Relaxed structures: MgLa2MnO6

Films of MgLa2MnO6 with (11-20) faces were cut to different thicknesses. Each has the bulk's composition, and bare surfaces. The in-plane lattice was held at the bulk's, and all atoms relaxed.

MgLa2MnO6 (R-3), spin-polarized, relaxed in HSE06:
{"group": "R-3", "cell": {"a": 5.502, "c": 13.232}, "sites": [["La", "6c", 0, 0, 0.2508], ["Mg", "3a", 0, 0, 0], ["Mn", "3b", 0, 0, 0.5], ["O", "18f", 0.0153, 0.4473, 0.2477]]}

The (11-20) surface of MgLa2MnO6 (R-3), 5.5 Å film, spin-polarized, relaxed in HSE06:
20
Lattice="5.4354 0.0077 0 -0.145 7.7327 0 0 0 18.2753" pbc="T T F"
O 0.723 3.87 6.824
O 4.217 7.729 6.785
La 5.378 1.956 7.746
La 5.319 5.795 7.738
O 2.782 1.87 7.815
Mg 2.413 3.868 7.846
O 2.665 5.871 7.854
Mn 2.787 7.735 7.875
O 1.193 0.015 8.624
O 4.23 3.869 8.879
O 3.851 0.009 9.397
O 1.452 3.855 9.651
Mg 0.233 0.002 10.429
Mn 5.148 3.875 10.401
O 5.271 5.739 10.422
La 2.702 1.922 10.53
O 5.299 2.008 10.46
La 2.616 5.816 10.537
O 3.718 3.882 11.49
O 1.777 7.733 11.451

The (11-20) surface of MgLa2MnO6 (R-3), 5.5 Å film, spin-polarized, relaxed in PBEsol:
20
Lattice="5.4119 0.0001 0 -0.1552 7.7066 0 0 0 18.2753" pbc="T T F"
O 0.691 3.862 6.825
O 4.219 7.698 6.79
O 2.75 1.86 7.781
La 5.369 1.937 7.776
Mg 2.406 3.852 7.807
La 5.295 5.767 7.774
Mn 2.936 0.003 7.871
O 2.661 5.845 7.855
O 1.206 0.009 8.664
O 4.185 3.825 8.877
O 3.855 0.029 9.398
O 1.422 3.845 9.611
Mn 5.104 3.85 10.405
O 5.224 5.715 10.42
Mg 0.223 0.002 10.468
La 2.671 1.917 10.499
O 5.29 1.994 10.494
La 2.59 5.793 10.501
O 3.666 3.862 11.485
O 1.782 7.698 11.451

The (11-20) surface of MgLa2MnO6 (R-3), 5.5 Å film, spin-polarized, relaxed in r2SCAN:
20
Lattice="5.45 0.011 0 -0.1407 7.7503 0 0 0 18.2753" pbc="T T F"
O 0.734 3.881 6.816
O 4.245 7.752 6.779
La 5.411 1.961 7.744
La -0.104 5.799 7.74
O 2.771 1.877 7.796
Mg 2.432 3.879 7.832
O 2.68 5.884 7.843
Mn 2.947 0.007 7.872
O 1.207 0.009 8.65
O 4.232 3.869 8.875
O 3.873 0.022 9.401
O 1.448 3.871 9.626
Mg 0.222 0.002 10.444
Mn 5.158 3.885 10.403
O 5.284 5.758 10.432
La 2.694 1.93 10.531
O 5.334 2.015 10.479
La 2.617 5.832 10.535
O 3.719 3.89 11.497
O 1.78 7.75 11.459

The (11-20) surface of MgLa2MnO6 (R-3), 8.2 Å film, spin-polarized, relaxed in HSE06:
30
Lattice="5.4354 0.0077 0 -0.145 7.7327 0 0 0 21.0199" pbc="T T F"
O 0.712 3.873 6.778
O 4.229 7.714 6.856
Mg 2.463 3.871 7.743
O 2.799 1.872 7.784
La 5.384 1.998 7.773
La -0.081 5.77 7.779
O 2.597 5.886 7.83
Mn 2.908 0.008 7.888
O 1.174 0.061 8.724
O 4.246 3.897 8.954
O 3.601 7.722 9.449
O 1.474 3.808 9.476
Mg 0 0 10.51
La 2.697 2.003 10.502
O 5.311 2.005 10.54
Mn -0.073 3.866 10.51
O -0.02 5.735 10.48
La 2.593 5.738 10.518
O 3.817 3.932 11.544
O 1.69 0.018 11.571
O 1.044 3.844 12.066
O 4.117 7.679 12.296
Mn 2.382 7.732 13.132
O 2.694 1.854 13.189
La 5.371 1.97 13.241
La -0.094 5.743 13.247
O 2.491 5.868 13.236
Mg 2.827 3.869 13.277
O 1.061 0.027 14.164
O 4.578 3.867 14.242

The (11-20) surface of MgLa2MnO6 (R-3), 8.2 Å film, spin-polarized, relaxed in PBEsol:
30
Lattice="5.4119 0.0001 0 -0.1552 7.7066 0 0 0 21.0199" pbc="T T F"
O 0.682 3.864 6.795
O 4.216 7.687 6.862
O 2.733 1.854 7.749
Mg 2.457 3.848 7.726
La -0.038 1.966 7.8
La -0.102 5.739 7.815
Mn 2.9 0.007 7.889
O 2.625 5.848 7.86
O 1.17 0.029 8.75
O 4.206 3.816 8.959
O 3.729 0.034 9.458
O 1.463 3.816 9.465
Mg 0 0 10.51
La 2.668 1.992 10.51
Mn -0.078 3.853 10.51
O -0.097 5.719 10.454
La 2.588 5.715 10.51
O 5.354 1.988 10.566
O 3.793 3.89 11.555
O 1.527 7.673 11.562
O 1.05 3.89 12.061
O 4.087 7.678 12.27
Mn 2.356 7.7 13.13
O 2.631 1.859 13.16
La 5.359 1.968 13.205
La 5.295 5.741 13.22
Mg 2.8 3.858 13.294
O 2.524 5.853 13.271
O 1.041 0.02 14.158
O 4.574 3.842 14.225

The (11-20) surface of MgLa2MnO6 (R-3), 8.2 Å film, spin-polarized, relaxed in r2SCAN:
30
Lattice="5.45 0.011 0 -0.1407 7.7503 0 0 0 21.0199" pbc="T T F"
O 0.723 3.884 6.775
O 4.254 7.74 6.842
Mg 2.482 3.879 7.734
O 2.772 1.875 7.761
La -0.032 1.984 7.77
La -0.08 5.777 7.781
O 2.633 5.893 7.826
Mn 2.92 0.01 7.879
O 1.186 0.04 8.744
O 4.249 3.881 8.948
O 3.77 0.015 9.441
O 1.479 3.837 9.463
Mg 0 0 10.51
La 2.696 2.006 10.506
O 5.369 2.01 10.546
Mn -0.07 3.875 10.51
O -0.059 5.752 10.474
La 2.614 5.756 10.514
O 3.83 3.924 11.557
O 1.54 7.746 11.579
O 1.06 3.88 12.072
O 4.123 7.721 12.275
Mn 2.389 7.751 13.141
O 2.677 1.868 13.194
La 5.389 1.984 13.239
La 5.341 5.777 13.25
Mg 2.827 3.882 13.286
O 2.538 5.887 13.259
O 1.055 0.021 14.178
O 4.586 3.877 14.245

The (11-20) surface of MgLa2MnO6 (R-3), 11.0 Å film, spin-polarized, relaxed in HSE06:
40
Lattice="5.4354 0.0077 0 -0.145 7.7327 0 0 0 23.7645" pbc="T T F"
O 0.715 3.88 6.796
O 4.241 7.714 6.834
O 2.674 1.829 7.676
La -0.009 1.94 7.743
Mg 2.463 3.841 7.771
La 5.314 5.736 7.795
Mn 2.921 0.009 7.872
O 2.736 5.849 7.91
O 1.054 7.715 8.733
O 4.235 3.69 8.976
O 3.782 0.125 9.414
O 1.47 3.842 9.509
O 5.223 5.725 10.356
La 2.677 1.975 10.535
Mn 5.342 3.867 10.527
La 2.632 5.76 10.5
Mg -0.084 7.717 10.485
O 0.057 1.992 10.665
O 3.79 3.891 11.599
O 1.54 7.567 11.675
O 0.96 4.035 12.09
O 4.145 7.719 12.165
O 2.588 1.879 13.1
Mn 2.739 0.011 13.237
La -0.031 1.895 13.23
Mg 2.584 3.886 13.279
La 5.303 5.85 13.265
O 2.712 5.886 13.409
O 1.175 0.028 14.255
O 4.298 3.753 14.351
O 3.845 0.187 14.788
O 1.446 3.888 15.032
Mn 5.16 3.869 15.892
O 5.199 5.761 15.854
Mg 0.182 0.03 15.993
La 2.654 1.93 16.022
La 2.621 5.875 15.969
O -0.029 2.041 16.089
O 3.695 3.896 16.93
O 1.785 7.722 16.968

The (11-20) surface of MgLa2MnO6 (R-3), 11.0 Å film, spin-polarized, relaxed in PBEsol:
40
Lattice="5.4119 0.0001 0 -0.1552 7.7066 0 0 0 23.7645" pbc="T T F"
O 0.692 3.856 6.816
O 4.231 7.672 6.848
O 2.666 1.817 7.676
La -0.01 1.925 7.785
Mg 2.46 3.82 7.76
La 5.293 5.706 7.826
Mn 2.917 0 7.88
O 2.711 5.818 7.919
O 1.044 7.685 8.761
O 4.196 3.672 8.982
O 3.769 0.115 9.433
O 1.459 3.821 9.504
O 5.197 5.701 10.362
La 2.664 1.961 10.537
Mn 5.31 3.845 10.53
La 2.609 5.737 10.501
Mg -0.092 7.689 10.494
O 0.047 1.979 10.665
O 3.76 3.875 11.605
O 1.522 7.544 11.675
O 0.951 4.016 12.089
O 4.125 7.685 12.16
O 2.581 1.874 13.1
Mn 2.73 0.009 13.234
La -0.035 1.893 13.227
Mg 2.565 3.871 13.271
La 5.276 5.823 13.264
O 2.688 5.859 13.403
O 1.169 0.032 14.26
O 4.272 3.738 14.332
O 3.844 0.181 14.783
O 1.429 3.875 15.003
O 5.174 5.742 15.846
Mn 5.123 3.853 15.885
La 2.592 5.854 15.938
Mg 0.168 0.034 16.004
La 2.638 1.929 15.979
O -0.037 2.036 16.089
O 3.654 3.888 16.917
O 1.781 7.704 16.948

The (11-20) surface of MgLa2MnO6 (R-3), 11.0 Å film, spin-polarized, relaxed in r2SCAN:
40
Lattice="5.45 0.011 0 -0.1407 7.7503 0 0 0 23.7645" pbc="T T F"
O 0.727 3.884 6.791
O 4.264 7.734 6.824
O 2.696 1.843 7.688
La -0.008 1.948 7.752
Mg 2.482 3.854 7.762
La -0.103 5.744 7.791
Mn 2.932 0.007 7.865
O 2.723 5.865 7.882
O 1.068 7.738 8.748
O 4.238 3.739 8.966
O 3.801 0.104 9.413
O 1.475 3.854 9.495
O 5.265 5.749 10.386
La 2.689 1.976 10.53
Mn 5.358 3.88 10.524
La 2.637 5.779 10.505
Mg -0.081 7.738 10.485
O 0.035 1.992 10.631
O 3.805 3.9 11.609
O 1.54 7.62 11.674
O 0.974 4.011 12.09
O 4.159 7.742 12.155
O 2.62 1.888 13.133
Mn 2.747 0.012 13.241
La -0.034 1.905 13.234
Mg 2.595 3.893 13.28
La 5.327 5.863 13.26
O 2.699 5.893 13.379
O 1.18 0.026 14.27
O 4.304 3.788 14.351
O 3.867 0.153 14.798
O 1.446 3.893 15.016
Mn 5.173 3.884 15.9
O 5.241 5.777 15.883
Mg 0.173 0.026 16.003
La 2.663 1.933 16.013
La 2.617 5.887 15.973
O 5.409 2.049 16.076
O 3.7 3.908 16.94
O 1.787 7.747 16.973
